Relaxed structures: Co6GaAl5

Films of Co6GaAl5 with (010) faces were cut to different thicknesses. Each has the bulk's composition, and bare surfaces. Indices refer to the conventional cell of the ordered crystal (Cmmm). On the cubic axes of the simpler crystal in which Al and Ga aren't told apart, (010) is of the type {110}. The in-plane lattice was held at the bulk's, and all atoms relaxed.

Co6GaAl5 (Cmmm), relaxed in r2SCAN+rVV10:
{"group": "Cmmm", "cell": {"a": 3.989, "b": 11.965, "c": 5.64}, "sites": [["Al", "2c", 0, 0.5, 0.5], ["Al", "4i", 0, 0.1676, 0], ["Al", "4j", 0, 0.1669, 0.5], ["Co", "4k", 0, 0, 0.2501], ["Co", "8n", 0, 0.3334, 0.2501], ["Ga", "2b", 0, 0.5, 0]]}

The (010) surface of Co6GaAl5 (Cmmm), 6.0 Å film, relaxed in r2SCAN:
12
Lattice="5.6527 0 0 0 3.9977 0 0 0 17.0207" pbc="T T F"
Al 0 1.999 6.408
Al 2.826 1.999 6.44
Co 1.414 0 6.596
Co 4.238 0 6.596
Ga 0 0 8.51
Al 2.826 0 8.51
Co 1.412 1.999 8.51
Co 4.241 1.999 8.51
Co 1.414 0 10.424
Co 4.238 0 10.424
Al 0 1.999 10.612
Al 2.826 1.999 10.581

The (010) surface of Co6GaAl5 (Cmmm), 6.0 Å film, relaxed in PBEsol:
12
Lattice="5.6504 0 0 0 3.9953 0 0 0 17.0207" pbc="T T F"
Al 0 1.998 6.398
Al 2.825 1.998 6.433
Co 1.413 0 6.6
Co 4.238 0 6.6
Ga 0 0 8.51
Al 2.825 0 8.51
Co 1.406 1.998 8.51
Co 4.244 1.998 8.51
Co 1.413 0 10.421
Co 4.238 0 10.421
Al 0 1.998 10.623
Al 2.825 1.998 10.588

The (010) surface of Co6GaAl5 (Cmmm), 6.0 Å film, relaxed in r2SCAN+rVV10:
12
Lattice="5.6405 0 0 0 3.989 0 0 0 17.0207" pbc="T T F"
Al 0 1.995 6.404
Al 2.82 1.995 6.437
Co 1.411 0 6.6
Co 4.229 0 6.6
Ga 0 0 8.51
Al 2.82 0 8.51
Co 1.408 1.995 8.51
Co 4.233 1.995 8.51
Co 1.411 0 10.421
Co 4.229 0 10.421
Al 0 1.995 10.616
Al 2.82 1.995 10.584

The (010) surface of Co6GaAl5 (Cmmm), 12.0 Å film, relaxed in r2SCAN:
24
Lattice="5.6527 0 0 0 3.9977 0 0 0 23.0141" pbc="T T F"
Al 0 1.999 6.373
Al 2.826 1.999 6.414
Co 1.414 0 6.601
Co 4.239 0 6.601
Ga 0 0 8.504
Al 2.826 0 8.501
Co 1.412 1.999 8.53
Co 4.24 1.999 8.53
Co 1.415 0 10.513
Co 4.238 0 10.513
Al 0 1.999 10.513
Al 2.826 1.999 10.503
Al 0 0 12.501
Al 2.826 0 12.512
Co 1.415 1.999 12.501
Co 4.238 1.999 12.501
Co 1.412 0 14.484
Co 4.24 0 14.484
Ga 0 1.999 14.51
Al 2.826 1.999 14.513
Co 1.414 1.999 16.413
Co 4.239 1.999 16.413
Al 0 0 16.641
Al 2.826 0 16.6

The (010) surface of Co6GaAl5 (Cmmm), 12.0 Å film, relaxed in PBEsol:
24
Lattice="5.6504 0 0 0 3.9953 0 0 0 23.0141" pbc="T T F"
Al 0 1.998 6.363
Al 2.825 1.998 6.405
Co 1.412 0 6.61
Co 4.238 0 6.61
Ga 0 0 8.513
Al 2.825 0 8.51
Co 1.409 1.998 8.526
Co 4.242 1.998 8.526
Co 1.413 0 10.513
Co 4.237 0 10.513
Al 0 1.998 10.512
Al 2.825 1.998 10.501
Al 0 0 12.502
Al 2.825 0 12.513
Co 1.413 1.998 12.501
Co 4.237 1.998 12.501
Co 1.409 0 14.488
Co 4.242 0 14.488
Ga 0 1.998 14.501
Al 2.825 1.998 14.505
Co 1.412 1.998 16.404
Co 4.238 1.998 16.404
Al 2.825 0 16.609
Al 0 0 16.651

The (010) surface of Co6GaAl5 (Cmmm), 12.0 Å film, relaxed in r2SCAN+rVV10:
24
Lattice="5.6405 0 0 0 3.989 0 0 0 23.0141" pbc="T T F"
Al 0 1.995 6.376
Al 2.82 1.995 6.418
Co 1.41 0 6.611
Co 4.23 0 6.611
Ga 0 0 8.511
Al 2.82 0 8.508
Co 1.409 1.995 8.534
Co 4.232 1.995 8.534
Co 1.411 0 10.515
Co 4.229 0 10.515
Al 0 1.995 10.514
Al 2.82 1.995 10.504
Al 0 0 12.5
Al 2.82 0 12.51
Co 1.411 1.995 12.499
Co 4.229 1.995 12.499
Co 1.409 0 14.48
Co 4.232 0 14.48
Ga 0 1.995 14.503
Al 2.82 1.995 14.506
Co 1.41 1.995 16.403
Co 4.23 1.995 16.403
Al 0 0 16.638
Al 2.82 0 16.597

The (010) surface of Co6GaAl5 (Cmmm), 18.0 Å film, relaxed in r2SCAN:
36
Lattice="5.6527 0 0 0 3.9977 0 0 0 29.0074" pbc="T T F"
Al 0 1.999 6.371
Al 2.826 1.999 6.412
Co 1.414 0 6.601
Co 4.239 0 6.601
Ga 0 0 8.501
Al 2.826 0 8.498
Co 1.412 1.999 8.532
Co 4.241 1.999 8.532
Co 1.414 0 10.518
Co 4.238 0 10.518
Al 0 1.999 10.508
Al 2.826 1.999 10.498
Al 0 0 12.49
Al 2.826 0 12.499
Co 1.414 1.999 12.512
Co 4.238 1.999 12.512
Co 1.414 0 14.504
Co 4.238 0 14.504
Ga 0 1.999 14.504
Al 2.826 1.999 14.504
Al 0 0 16.518
Al 2.826 0 16.509
Co 1.414 1.999 16.496
Co 4.238 1.999 16.496
Co 1.414 0 18.489
Co 4.238 0 18.489
Al 0 1.999 18.499
Al 2.826 1.999 18.51
Ga 0 0 20.506
Al 2.826 0 20.509
Co 1.412 1.999 20.475
Co 4.241 1.999 20.475
Co 1.414 0 22.407
Co 4.239 0 22.407
Al 0 1.999 22.637
Al 2.826 1.999 22.596

The (010) surface of Co6GaAl5 (Cmmm), 18.0 Å film, relaxed in PBEsol:
36
Lattice="5.6504 0 0 0 3.9953 0 0 0 29.0074" pbc="T T F"
Al 0 1.998 6.363
Al 2.825 1.998 6.404
Co 1.413 0 6.61
Co 4.238 0 6.61
Ga 0 0 8.511
Al 2.825 0 8.508
Co 1.409 1.998 8.529
Co 4.242 1.998 8.529
Co 1.413 0 10.518
Co 4.237 0 10.518
Al 0 1.998 10.509
Al 2.825 1.998 10.498
Al 0 0 12.491
Al 2.825 0 12.501
Co 1.413 1.998 12.513
Co 4.237 1.998 12.513
Co 1.411 0 14.504
Co 4.239 0 14.504
Ga 0 1.998 14.504
Al 2.825 1.998 14.504
Al 0 0 16.517
Al 2.825 0 16.507
Co 1.413 1.998 16.494
Co 4.237 1.998 16.494
Co 1.413 0 18.489
Co 4.237 0 18.489
Al 0 1.998 18.499
Al 2.825 1.998 18.509
Ga 0 0 20.497
Al 2.825 0 20.5
Co 1.409 1.998 20.479
Co 4.242 1.998 20.479
Co 1.413 0 22.398
Co 4.238 0 22.398
Al 0 1.998 22.645
Al 2.825 1.998 22.604

The (010) surface of Co6GaAl5 (Cmmm), 18.0 Å film, relaxed in r2SCAN+rVV10:
36
Lattice="5.6405 0 0 0 3.989 0 0 0 29.0074" pbc="T T F"
Al 0 1.995 6.38
Al 2.82 1.995 6.421
Co 1.41 0 6.617
Co 4.23 0 6.617
Ga 0 0 8.515
Al 2.82 0 8.511
Co 1.408 1.995 8.543
Co 4.232 1.995 8.543
Co 1.411 0 10.526
Co 4.229 0 10.526
Al 0 1.995 10.516
Al 2.82 1.995 10.506
Al 0 0 12.494
Al 2.82 0 12.503
Co 1.411 1.995 12.516
Co 4.23 1.995 12.516
Co 1.411 0 14.504
Co 4.23 0 14.504
Ga 0 1.995 14.504
Al 2.82 1.995 14.504
Al 0 0 16.513
Al 2.82 0 16.504
Co 1.411 1.995 16.492
Co 4.23 1.995 16.492
Co 1.411 0 18.481
Co 4.229 0 18.481
Al 0 1.995 18.491
Al 2.82 1.995 18.502
Ga 0 0 20.492
Al 2.82 0 20.496
Co 1.408 1.995 20.465
Co 4.232 1.995 20.465
Co 1.41 0 22.391
Co 4.23 0 22.391
Al 0 1.995 22.628
Al 2.82 1.995 22.586
